Relaxed structures: Co2Pd

Films of Co2Pd with (110) faces were cut to different thicknesses. Each has the bulk's composition, and bare surfaces. Indices refer to the conventional cell of the ordered crystal (I4/mmm). On the cubic axes of the simpler crystal in which Co and Pd aren't told apart, (110) is of the type {100}. The in-plane lattice was held at the bulk's, and all atoms relaxed.

Co2Pd (I4/mmm), spin-polarized, relaxed in PBE (Quantum ESPRESSO):
{"group": "I4/mmm", "cell": {"a": 2.655, "c": 10.679}, "sites": [["Co", "4e", 0, 0, 0.3216], ["Pd", "2a", 0, 0, 0]]}

The (110) surface of Co2Pd (I4/mmm), 3.7 Å film, spin-polarized, relaxed in PBE (Quantum ESPRESSO):
6
Lattice="3.7551 0 0 -1.8776 5.3396 0 0 0 14.873" pbc="T T F"
Pd 1.878 0 6.388
Co 0 1.83 6.68
Co 1.878 3.509 6.68
Co 1.878 1.83 8.193
Co 0 3.509 8.193
Pd 0 0 8.485

The (110) surface of Co2Pd (I4/mmm), 5.6 Å film, spin-polarized, relaxed in PBE (Quantum ESPRESSO):
9
Lattice="3.7551 0 0 -1.8776 5.3396 0 0 0 16.746" pbc="T T F"
Pd 1.878 0 6.381
Co 0 1.958 6.638
Co 1.878 3.382 6.638
Pd 0 0 8.373
Co 1.878 1.834 8.373
Co 0 3.506 8.373
Co 0 1.958 10.108
Co 1.878 3.382 10.108
Pd 1.878 0 10.365

The (110) surface of Co2Pd (I4/mmm), 7.5 Å film, spin-polarized, relaxed in PBE (Quantum ESPRESSO):
12
Lattice="3.7551 0 0 -1.8776 5.3396 0 0 0 18.619" pbc="T T F"
Pd 1.878 0 6.372
Co 0 1.956 6.65
Co 1.878 3.383 6.65
Pd 0 0 8.32
Co 1.878 1.865 8.4
Co 0 3.474 8.4
Co 0 1.865 10.219
Co 1.878 3.474 10.219
Pd 1.878 0 10.299
Co 1.878 1.956 11.969
Co 0 3.383 11.969
Pd 0 0 12.247

The (110) surface of Co2Pd (I4/mmm), 9.4 Å film, spin-polarized, relaxed in PBE (Quantum ESPRESSO):
15
Lattice="3.7551 0 0 -1.8776 5.3396 0 0 0 20.4919" pbc="T T F"
Pd 1.878 0 6.363
Co 0 1.959 6.64
Co 1.878 3.381 6.64
Pd 0 0 8.315
Co 1.878 1.865 8.393
Co 0 3.475 8.393
Pd 1.878 0 10.246
Co 0 1.906 10.246
Co 1.878 3.433 10.246
Co 1.878 1.865 12.099
Co 0 3.475 12.099
Pd 0 0 12.177
Co 0 1.959 13.852
Co 1.878 3.381 13.852
Pd 1.878 0 14.129
